Relaxed structures: NiCu3In2

Biaxial strain was applied to NiCu3In2 in the (10-10) plane. Positive strain is tensile. Indices refer to the conventional cell of the ordered crystal (P-3m1). The atoms and the rest of the lattice relaxed, so that the only stress is the imposed one.

NiCu3In2 (P-3m1), relaxed in PBEsol (our DFT code):
{"group": "P-3m1", "cell": {"a": 4.263, "c": 5.39}, "sites": [["Cu", "1a", 0, 0, 0], ["Cu", "2d", "1/3", "2/3", 0.8326], ["In", "2d", "1/3", "2/3", 0.3163], ["Ni", "1b", 0, 0, 0.5]]}

NiCu3In2 (P-3m1), relaxed in BLYP (VASP):
{"group": "P-3m1", "cell": {"a": 4.415, "c": 5.691}, "sites": [["Cu", "1a", 0, 0, 0], ["Cu", "2d", "1/3", "2/3", 0.8415], ["In", "2d", "1/3", "2/3", 0.3184], ["Ni", "1b", 0, 0, 0.5]]}

NiCu3In2 (P-3m1), relaxed in mBEEF (VASP):
{"group": "P-3m1", "cell": {"a": 4.28, "c": 5.415}, "sites": [["Cu", "1a", 0, 0, 0], ["Cu", "2d", "1/3", "2/3", 0.8323], ["In", "2d", "1/3", "2/3", 0.3165], ["Ni", "1b", 0, 0, 0.5]]}

NiCu3In2 (P-3m1), relaxed in TM (VASP):
{"group": "P-3m1", "cell": {"a": 4.264, "c": 5.363}, "sites": [["Cu", "1a", 0, 0, 0], ["Cu", "2d", "1/3", "2/3", 0.832], ["In", "2d", "1/3", "2/3", 0.3173], ["Ni", "1b", 0, 0, 0.5]]}

NiCu3In2 (P-3m1), relaxed in HSE06 (our DFT code):
{"group": "P-3m1", "cell": {"a": 4.316, "c": 5.452}, "sites": [["Cu", "1a", 0, 0, 0], ["Cu", "2d", "1/3", "2/3", 0.8394], ["In", "2d", "1/3", "2/3", 0.3248], ["Ni", "1b", 0, 0, 0.5]]}

NiCu3In2 (P-3m1), -1.2% biaxial strain in the (10-10) plane, relaxed in r2SCAN (our DFT code):
{"group": "C2/m", "cell": {"a": 7.573, "b": 4.231, "c": 5.346, "beta": 92.8}, "sites": [["Cu", "2a", 0, 0, 0], ["Cu", "4i", 0.1709, 0.5, 0.8325], ["In", "4i", 0.1624, 0.5, 0.3176], ["Ni", "2c", 0, 0, 0.5]]}

NiCu3In2 (P-3m1), -1.2% biaxial strain in the (10-10) plane, relaxed in PBEsol (our DFT code):
{"group": "C2/m", "cell": {"a": 7.55, "b": 4.212, "c": 5.319, "beta": 93.13}, "sites": [["Cu", "2a", 0, 0, 0], ["Cu", "4i", 0.1716, 0.5, 0.8318], ["In", "4i", 0.1618, 0.5, 0.3172], ["Ni", "2c", 0, 0, 0.5]]}

NiCu3In2 (P-3m1), -1.2% biaxial strain in the (10-10) plane, relaxed in HSE06 (our DFT code):
{"group": "C2/m", "cell": {"a": 7.576, "b": 4.265, "c": 5.375, "beta": 91.34}, "sites": [["Cu", "2a", 0, 0, 0], ["Cu", "4i", 0.1679, 0.5, 0.8372], ["In", "4i", 0.1646, 0.5, 0.3241], ["Ni", "2c", 0, 0, 0.5]]}

NiCu3In2 (P-3m1), -1.2% biaxial strain in the (10-10) plane, relaxed in BLYP (SIESTA):
{"group": "C2/m", "cell": {"a": 7.772, "b": 4.346, "c": 5.601, "beta": 92.43}, "sites": [["Cu", "2a", 0, 0, 0], ["Cu", "4i", 0.1702, 0.5, 0.8398], ["In", "4i", 0.163, 0.5, 0.3184], ["Ni", "2c", 0, 0, 0.5]]}

NiCu3In2 (P-3m1), +1.2% biaxial strain in the (10-10) plane, relaxed in r2SCAN (our DFT code):
{"group": "C2/m", "cell": {"a": 7.32, "b": 4.334, "c": 5.483, "beta": 91.5}, "sites": [["Cu", "2a", 0, 0, 0], ["Cu", "4i", 0.1658, 0.5, 0.163], ["In", "4i", 0.1684, 0.5, 0.6821], ["Ni", "2c", 0, 0, 0.5]]}

NiCu3In2 (P-3m1), +1.2% biaxial strain in the (10-10) plane, relaxed in PBEsol (our DFT code):
{"group": "C2/m", "cell": {"a": 7.282, "b": 4.314, "c": 5.455, "beta": 91.69}, "sites": [["Cu", "2a", 0, 0, 0], ["Cu", "4i", 0.1654, 0.5, 0.1633], ["In", "4i", 0.1687, 0.5, 0.6824], ["Ni", "2c", 0, 0, 0.5]]}

NiCu3In2 (P-3m1), +1.2% biaxial strain in the (10-10) plane, relaxed in HSE06 (our DFT code):
{"group": "C2/m", "cell": {"a": 7.357, "b": 4.368, "c": 5.517, "beta": 91.96}, "sites": [["Cu", "2a", 0, 0, 0], ["Cu", "4i", 0.1648, 0.5, 0.1593], ["In", "4i", 0.1691, 0.5, 0.6761], ["Ni", "2c", 0, 0, 0.5]]}

NiCu3In2 (P-3m1), +1.2% biaxial strain in the (10-10) plane, relaxed in BLYP (SIESTA):
{"group": "C2/m", "cell": {"a": 7.516, "b": 4.452, "c": 5.746, "beta": 91.53}, "sites": [["Cu", "2a", 0, 0, 0], ["Cu", "4i", 0.1657, 0.5, 0.151], ["In", "4i", 0.1684, 0.5, 0.6797], ["Ni", "2c", 0, 0, 0.5]]}

NiCu3In2 (P-3m1), +2.4% biaxial strain in the (10-10) plane, relaxed in r2SCAN (our DFT code):
{"group": "C2/m", "cell": {"a": 7.231, "b": 4.385, "c": 5.549, "beta": 92.89}, "sites": [["Cu", "2a", 0, 0, 0], ["Cu", "4i", 0.1655, 0.5, 0.1589], ["In", "4i", 0.1698, 0.5, 0.6809], ["Ni", "2c", 0, 0, 0.5]]}

NiCu3In2 (P-3m1), +2.4% biaxial strain in the (10-10) plane, relaxed in PBEsol (our DFT code):
{"group": "C2/m", "cell": {"a": 7.189, "b": 4.365, "c": 5.521, "beta": 93.2}, "sites": [["Cu", "2a", 0, 0, 0], ["Cu", "4i", 0.165, 0.5, 0.159], ["In", "4i", 0.1701, 0.5, 0.6811], ["Ni", "2c", 0, 0, 0.5]]}

NiCu3In2 (P-3m1), +2.4% biaxial strain in the (10-10) plane, relaxed in BLYP (VASP):
{"group": "C2/m", "cell": {"a": 7.438, "b": 4.521, "c": 5.835, "beta": 93.63}, "sites": [["Cu", "2a", 0, 0, 0], ["Cu", "4i", 0.1622, 0.5, 0.1445], ["In", "4i", 0.1717, 0.5, 0.6774], ["Ni", "2c", 0, 0, 0.5]]}

NiCu3In2 (P-3m1), +2.4% biaxial strain in the (10-10) plane, relaxed in HSE06 (our DFT code):
{"group": "C2/m", "cell": {"a": 7.27, "b": 4.42, "c": 5.583, "beta": 92.84}, "sites": [["Cu", "2a", 0, 0, 0], ["Cu", "4i", 0.1656, 0.5, 0.1577], ["In", "4i", 0.1698, 0.5, 0.6767], ["Ni", "2c", 0, 0, 0.5]]}

NiCu3In2 (P-3m1), +2.4% biaxial strain in the (10-10) plane, other dimensions held, relaxed in r2SCAN (our DFT code):
{"group": "C2/m", "cell": {"a": 7.417, "b": 4.385, "c": 5.548, "beta": 90.0}, "sites": [["Cu", "2a", 0, 0, 0], ["Cu", "4i", 0.1698, 0.5, 0.8355], ["In", "4i", 0.1663, 0.5, 0.3166], ["Ni", "2c", 0, 0, 0.5]]}

NiCu3In2 (P-3m1), +2.4% biaxial strain in the (10-10) plane, other dimensions held, relaxed in PBEsol (our DFT code):
{"group": "C2/m", "cell": {"a": 7.384, "b": 4.365, "c": 5.519, "beta": 90.0}, "sites": [["Cu", "2a", 0, 0, 0], ["Cu", "4i", 0.1698, 0.5, 0.8347], ["In", "4i", 0.1663, 0.5, 0.3161], ["Ni", "2c", 0, 0, 0.5]]}

NiCu3In2 (P-3m1), +2.4% biaxial strain in the (10-10) plane, other dimensions held, relaxed in HSE06 (our DFT code):
{"group": "C2/m", "cell": {"a": 7.476, "b": 4.42, "c": 5.582, "beta": 90.0}, "sites": [["Cu", "2a", 0, 0, 0], ["Cu", "4i", 0.1685, 0.5, 0.8418], ["In", "4i", 0.1669, 0.5, 0.3251], ["Ni", "2c", 0, 0, 0.5]]}

NiCu3In2 (P-3m1), +2.4% biaxial strain in the (10-10) plane, other dimensions held, relaxed in BLYP (SIESTA):
{"group": "C2/m", "cell": {"a": 7.619, "b": 4.505, "c": 5.814, "beta": 90.0}, "sites": [["Cu", "2a", 0, 0, 0], ["Cu", "4i", 0.1692, 0.5, 0.8486], ["In", "4i", 0.1667, 0.5, 0.3192], ["Ni", "2c", 0, 0, 0.5]]}
